Relaxed structures: MgY2GeO6

One point defect at a time was put into MgY2GeO6: Mg vacancy; Ge-on-Mg antisite; Ge vacancy. The perfect cell has 40 atoms. Its lattice was held, and the atoms relaxed.

MgY2GeO6 (R-3), relaxed in r2SCAN (our DFT code):
{"group": "R-3", "cell": {"a": 5.422, "c": 12.883}, "sites": [["Ge", "3b", 0, 0, 0.5], ["Mg", "3a", 0, 0, 0], ["O", "18f", 0.0208, 0.6004, 0.2502], ["Y", "6c", 0, 0, 0.2582]]}

MgY2GeO6 (R-3), relaxed in SOGGA (VASP):
{"group": "R-3", "cell": {"a": 5.413, "c": 12.823}, "sites": [["Ge", "3b", 0, 0, 0.5], ["Mg", "3a", 0, 0, 0], ["O", "18f", 0.0213, 0.6025, 0.251], ["Y", "6c", 0, 0, 0.2598]]}

A neutral Mg vacancy in MgY2GeO6 (R-3), 40-atom cell, spin-polarized, relaxed in r2SCAN (our DFT code):
39
Lattice="-5.4221 3.1305 -4.2944 0 6.2609 4.2944 5.4221 3.1305 -4.2944" pbc="T T T"
O -1.067 4.388 -5.528
O 2.161 6.267 -5.523
O -1.084 8.122 -5.529
Y 0.004 6.26 -5.105
O 3.569 2.555 -3.413
O -4.99 5.025 -3.415
O 1.425 11.205 -3.409
O 0.608 4.836 -3.256
O -1.532 6.446 -3.257
O 0.932 7.495 -3.256
Y -2.828 4.586 -3.171
Y 2.869 4.647 -3.175
Y -0.032 9.548 -3.168
O -1.525 2.739 -3.083
O 3.816 6.7 -3.08
O -2.284 9.343 -3.081
Ge 0.002 6.26 -2.155
O 2.289 3.177 -1.228
O -3.811 5.819 -1.229
O 1.53 9.781 -1.227
Y 0.037 2.971 -1.141
O -0.927 5.024 -1.054
O 1.537 6.073 -1.052
O -0.603 7.683 -1.054
Y -2.864 7.872 -1.135
Y 2.833 7.934 -1.139
O -1.42 1.315 -0.9
O 4.995 7.495 -0.895
O -3.564 9.964 -0.896
Mg -2.709 4.694 -0.008
Mg 2.713 4.694 -0.008
Mg 0.002 9.39 -0.008
Y 0.001 6.259 0.795
O 1.089 4.398 1.219
O -2.156 6.252 1.213
O 1.072 8.131 1.218
Ge 0.002 3.129 2.14
Ge -2.709 7.825 2.14
Ge 2.713 7.825 2.14

A neutral Mg vacancy in MgY2GeO6 (R-3), 40-atom cell, spin-polarized, relaxed in PBEsol (our DFT code):
39
Lattice="-5.4249 3.132 -4.2886 0 6.2641 4.2886 5.4249 3.132 -4.2886" pbc="T T T"
O -1.039 4.402 -5.544
O 2.135 6.291 -5.543
O -1.088 8.095 -5.544
Y 0.003 6.263 -5.077
O 3.546 2.549 -3.438
O -4.985 5.051 -3.438
O 1.446 11.189 -3.438
O 0.631 4.845 -3.261
O -1.539 6.428 -3.261
O 0.916 7.515 -3.261
Y -2.841 4.583 -3.151
Y 2.879 4.64 -3.151
Y -0.031 9.565 -3.151
O -1.515 2.757 -3.061
O 3.797 6.702 -3.061
O -2.275 9.329 -3.061
Ge 0.002 6.263 -2.152
Y 0.035 2.96 -1.153
O 2.28 3.196 -1.243
O -3.792 5.824 -1.243
Y -2.874 7.886 -1.153
Y 2.846 7.942 -1.153
O 1.52 9.768 -1.243
O -0.911 5.01 -1.043
O 1.544 6.098 -1.043
O -0.626 7.68 -1.043
O -1.441 1.337 -0.866
O 4.99 7.475 -0.866
O -3.541 9.976 -0.866
Mg -2.71 4.697 -0.008
Mg 2.715 4.697 -0.008
Mg 0.002 9.395 -0.008
Y 0.002 6.263 0.773
O 1.093 4.43 1.24
O -2.13 6.234 1.24
O 1.044 8.124 1.24
Ge 0.002 3.131 2.137
Ge -2.71 7.829 2.137
Ge 2.715 7.829 2.137

A neutral Mg vacancy in MgY2GeO6 (R-3), 40-atom cell, spin-polarized, relaxed in SOGGA (VASP):
39
Lattice="-5.4126 3.125 -4.2743 0 6.2499 4.2743 5.4126 3.125 -4.2743" pbc="T T T"
O -1.051 4.383 -5.504
O 2.144 6.27 -5.508
O -1.087 8.088 -5.512
Y 0.003 6.247 -5.075
O 3.567 2.548 -3.41
O -4.982 5.02 -3.417
O 1.426 11.186 -3.412
O -1.536 6.416 -3.251
O 0.916 7.497 -3.252
Y -2.833 4.573 -3.153
Y 2.872 4.631 -3.151
O 0.627 4.832 -3.25
O -1.514 2.747 -3.056
O 3.791 6.686 -3.053
O -2.269 9.313 -3.056
Y -0.03 9.542 -3.148
Ge 0.002 6.249 -2.145
O 2.274 3.184 -1.234
O -3.787 5.811 -1.236
O 1.519 9.75 -1.234
Y 0.035 2.955 -1.142
Y -2.867 7.866 -1.138
Y 2.838 7.925 -1.137
O -0.911 5.001 -1.038
O 1.541 6.082 -1.038
O -0.622 7.666 -1.04
O -1.421 1.312 -0.877
O 4.987 7.477 -0.873
O -3.562 9.949 -0.879
Mg -2.704 4.686 -0.008
Mg 2.709 4.686 -0.008
Mg 0.002 9.374 -0.008
Y 0.002 6.25 0.785
O 1.091 4.409 1.223
O -2.139 6.227 1.218
O 1.056 8.114 1.215
Ge 0.002 3.124 2.13
Ge -2.704 7.811 2.13
Ge 2.709 7.811 2.13

A neutral Ge-on-Mg antisite in MgY2GeO6 (R-3), 40-atom cell, relaxed in r2SCAN (our DFT code):
{"group": "R3", "cell": {"a": 10.844, "c": 12.883}, "sites": [["Ge", "3a", 0, 0, 0.0192], ["Ge", "3a", 0, 0, 0.4991], ["Ge", "9b", 0.0072, 0.5077, 0.4997], ["Mg", "9b", 0.1654, 0.3345, 0.3332], ["O", "9b", 0.0078, 0.7141, 0.238], ["O", "9b", 0.0298, 0.875, 0.4145], ["O", "9b", 0.0444, 0.3771, 0.4279], ["O", "9b", 0.0531, 0.1825, 0.9333], ["O", "9b", 0.1373, 0.46, 0.9083], ["O", "9b", 0.147, 0.6781, 0.4351], ["O", "9b", 0.1553, 0.0284, 0.5818], ["O", "9b", 0.1671, 0.7252, 0.7286], ["Y", "3a", 0, 0, 0.269], ["Y", "3a", 0, 0, 0.7294], ["Y", "9b", 0.0031, 0.4997, 0.7557], ["Y", "9b", 0.1698, 0.8269, 0.5745]]}

A neutral Ge-on-Mg antisite in MgY2GeO6 (R-3), 40-atom cell, relaxed in PBEsol (our DFT code):
{"group": "R3", "cell": {"a": 10.85, "c": 12.866}, "sites": [["Ge", "3a", 0, 0, 0.0199], ["Ge", "3a", 0, 0, 0.4988], ["Ge", "9b", 0.0066, 0.5066, 0.4999], ["Mg", "9b", 0.1658, 0.3343, 0.3333], ["O", "9b", 0.0093, 0.7139, 0.2366], ["O", "9b", 0.027, 0.8727, 0.4138], ["O", "9b", 0.0446, 0.3749, 0.4287], ["O", "9b", 0.0542, 0.1877, 0.9353], ["O", "9b", 0.1379, 0.4648, 0.9052], ["O", "9b", 0.1486, 0.678, 0.4358], ["O", "9b", 0.155, 0.0263, 0.5823], ["O", "9b", 0.1676, 0.7252, 0.7277], ["Y", "3a", 0, 0, 0.2707], ["Y", "3a", 0, 0, 0.7269], ["Y", "9b", 0.005, 0.5003, 0.7583], ["Y", "9b", 0.17, 0.8263, 0.5737]]}

A neutral Ge-on-Mg antisite in MgY2GeO6 (R-3), 40-atom cell, relaxed in SOGGA (VASP):
{"group": "R3", "cell": {"a": 10.825, "c": 12.823}, "sites": [["Ge", "3a", 0, 0, 0.0212], ["Ge", "3a", 0, 0, 0.499], ["Ge", "9b", 0.0068, 0.5071, 0.4999], ["Mg", "9b", 0.1655, 0.3344, 0.3331], ["O", "9b", 0.0091, 0.7141, 0.237], ["O", "9b", 0.0282, 0.8735, 0.4139], ["O", "9b", 0.0442, 0.3754, 0.4283], ["O", "9b", 0.0534, 0.1852, 0.9347], ["O", "9b", 0.1377, 0.4627, 0.9071], ["O", "9b", 0.1481, 0.6785, 0.4353], ["O", "9b", 0.1553, 0.0269, 0.5823], ["O", "9b", 0.1674, 0.7248, 0.7276], ["Y", "3a", 0, 0, 0.2699], ["Y", "3a", 0, 0, 0.7283], ["Y", "9b", 0.0038, 0.4998, 0.7568], ["Y", "9b", 0.1699, 0.8266, 0.574]]}

A neutral Ge-on-Mg antisite in MgY2GeO6 (R-3), 40-atom cell, relaxed in r2SCAN+rVV10 (our DFT code):
{"group": "R3", "cell": {"a": 10.814, "c": 12.827}, "sites": [["Ge", "3a", 0, 0, 0.0192], ["Ge", "3a", 0, 0, 0.4985], ["Ge", "9b", 0.0073, 0.508, 0.4987], ["Mg", "9b", 0.1652, 0.3346, 0.332], ["O", "9b", 0.0001, 0.2891, 0.7596], ["O", "9b", 0.0074, 0.7142, 0.2377], ["O", "9b", 0.0313, 0.8759, 0.4136], ["O", "9b", 0.0522, 0.1805, 0.9316], ["O", "9b", 0.1368, 0.4586, 0.9086], ["O", "9b", 0.1462, 0.6784, 0.4336], ["O", "9b", 0.1558, 0.0295, 0.581], ["O", "9b", 0.1671, 0.7246, 0.7276], ["Y", "3a", 0, 0, 0.2671], ["Y", "3a", 0, 0, 0.7304], ["Y", "9b", 0.0019, 0.4991, 0.7534], ["Y", "9b", 0.1695, 0.8275, 0.5739]]}

A neutral Ge vacancy in MgY2GeO6 (R-3), 40-atom cell, spin-polarized, relaxed in r2SCAN (our DFT code):
{"group": "R-3", "cell": {"a": 10.844, "c": 12.883}, "sites": [["Ge", "9d", 0, 0.5, 0.5], ["Mg", "3a", 0, 0, 0], ["Mg", "9e", 0, 0.5, 0], ["O", "18f", 0.0026, 0.7134, 0.2401], ["O", "18f", 0.004, 0.8063, 0.7556], ["O", "18f", 0.0244, 0.8527, 0.4218], ["O", "18f", 0.0599, 0.1922, 0.9289], ["Y", "6c", 0, 0, 0.3022], ["Y", "18f", 0.0184, 0.504, 0.7617]]}

A neutral Ge vacancy in MgY2GeO6 (R-3), 40-atom cell, spin-polarized, relaxed in PBEsol (our DFT code):
{"group": "R-3", "cell": {"a": 10.85, "c": 12.866}, "sites": [["Ge", "9d", 0, 0.5, 0.5], ["Mg", "3a", 0, 0, 0], ["Mg", "9e", 0, 0.5, 0], ["O", "18f", 0.0034, 0.8103, 0.7573], ["O", "18f", 0.0039, 0.7123, 0.2385], ["O", "18f", 0.0256, 0.8505, 0.4225], ["O", "18f", 0.0594, 0.1955, 0.9316], ["Y", "6c", 0, 0, 0.3104], ["Y", "18f", 0.0166, 0.5043, 0.7637]]}

A neutral Ge vacancy in MgY2GeO6 (R-3), 40-atom cell, spin-polarized, relaxed in SOGGA (VASP):
{"group": "R-3", "cell": {"a": 10.825, "c": 12.823}, "sites": [["Ge", "9d", 0, 0.5, 0.5], ["Mg", "3a", 0, 0, 0], ["Mg", "9e", 0, 0.5, 0], ["O", "18f", 0.0034, 0.7123, 0.2392], ["O", "18f", 0.0035, 0.8096, 0.7565], ["O", "18f", 0.0263, 0.8517, 0.4233], ["O", "18f", 0.059, 0.1946, 0.9311], ["Y", "6c", 0, 0, 0.3092], ["Y", "18f", 0.016, 0.504, 0.763]]}

A neutral Ge vacancy in MgY2GeO6 (R-3), 40-atom cell, spin-polarized, relaxed in r2SCAN+rVV10 (our DFT code):
{"group": "R-3", "cell": {"a": 10.814, "c": 12.827}, "sites": [["Ge", "9d", 0, 0.5, 0.5], ["Mg", "3a", 0, 0, 0], ["Mg", "9e", 0, 0.5, 0], ["O", "18f", 0.0018, 0.7133, 0.2412], ["O", "18f", 0.0041, 0.8055, 0.7548], ["O", "18f", 0.0259, 0.8545, 0.4229], ["O", "18f", 0.059, 0.1911, 0.9283], ["Y", "6c", 0, 0, 0.3009], ["Y", "18f", 0.017, 0.5035, 0.7608]]}
